Relaxed structures: MnZn

In MnZn, every Zn atom was replaced by V, Ni or Au. Each began in the structure of MnZn, and the atoms and the lattice relaxed within its symmetry.

MnAu (Pm-3m), held on the lattice of MnZn, spin-polarized, relaxed in PBEsol (GPAW):
{"group": "Pm-3m", "cell": {"a": 2.941}, "sites": [["Au", "1b", 0.5, 0.5, 0.5], ["Mn", "1a", 0, 0, 0]]}

MnAu (Pm-3m), held on the lattice of MnZn, spin-polarized, relaxed in PBE (VASP):
{"group": "Pm-3m", "cell": {"a": 2.997}, "sites": [["Au", "1b", 0.5, 0.5, 0.5], ["Mn", "1a", 0, 0, 0]]}

MnAu (Pm-3m), held on the lattice of MnZn, spin-polarized, relaxed in r2SCAN (VASP):
{"group": "Pm-3m", "cell": {"a": 3.059}, "sites": [["Au", "1b", 0.5, 0.5, 0.5], ["Mn", "1a", 0, 0, 0]]}

MnAu (Pm-3m), held on the lattice of MnZn, spin-polarized, relaxed in LDA (SIESTA):
{"group": "Pm-3m", "cell": {"a": 2.887}, "sites": [["Au", "1b", 0.5, 0.5, 0.5], ["Mn", "1a", 0, 0, 0]]}
